Triclinic Se4I4BrCl3 from first principles

This crystal was built from SeICl (P1) by replacing 25% of the Cl by Br in an ordered pattern.

The geometry is from r2SCAN+D3(BJ) (our DFT code, 500 eV cutoff). Single-point runs followed with G0W0@r2SCAN (VASP). Values from rVV10 (our DFT code) follow a separate relaxation.

Computing times, on virtual CPUs of a shared AMD EPYC server
Method | k-points | One run
r2SCAN+D3(BJ) (our DFT code) | 4×4×4 | 2.7 min on 2 CPUs
rVV10 (our DFT code) | 4×4×4 | 1.7 min on 2 CPUs
r2SCANh (our DFT code) | 2×2×2 | 75 s on 2 CPUs
HSE06+D3(BJ) (our DFT code) | 2×2×2 | 1.8 min on 1 CPU
G0W0@r2SCAN (VASP) | 2×2×2 | not given
evGW@r2SCAN (VASP) | 2×2×2 | not given
One run is the wall time to compute the 12-atom cell from scratch, at fixed geometry with those k-points, plus any analysis of its bands, orbitals and charges, which differs between methods. Semilocal runs correct the energies, forces and stresses of HSE06+D3(BJ) (our DFT code) for a coarse k-mesh, and a single run's time leaves them out.

The G0W0@r2SCAN gap is rough, as its basis and k-mesh aren't fully converged. Spin-orbit coupling is left out of the properties listed below, though the crystal holds I. The formation energy's elemental references include the Br2 molecule and the I2 molecule.

The crystal is triclinic (P1). Its primitive cell in POSCAR format:
Se4I4BrCl3
1.0
5.073 -1.6024 -6.0313
4.9186 -6.7817 0.429
-6.3577 -0.9397 -5.5526
Br Cl Se I
1 3 4 4
Direct
0.4597 0.1604 0.2591
0.9549 0.1958 0.7888
0.0872 0.8763 0.2099
0.5409 0.8753 0.7107
0.042 0.9883 0.0108
0.5042 0.9927 0.5137
0.2185 0.6718 0.7467
0.6949 0.6774 0.2492
0.048 0.4573 0.2821
0.5709 0.448 0.7807
0.5671 0.454 0.2771
0.0747 0.4663 0.7848

Band gap (eV): r2SCAN+D3(BJ) gives 1.06, G0W0@r2SCAN gives 2.16, rVV10 gives 0.53
Formation energy (eV/atom): r2SCAN+D3(BJ) gives −0.287, rVV10 gives −0.342
Volume per atom (Å³): r2SCAN+D3(BJ) gives 36.80, rVV10 gives 35.81
Bulk modulus (GPa): rVV10 gives 11

In r2SCAN+D3(BJ) the gap is direct in this ordered cell; the valence edge is mainly Se p and I p; the conduction edge is mainly I p and Se p. evGW@r2SCAN tends to overestimate gaps. The self-consistent evGW@r2SCAN in the program VASP gives a band gap of 2.62 eV.

At 0 K, r2SCAN+D3(BJ) finds no imaginary vibration at the zone centre.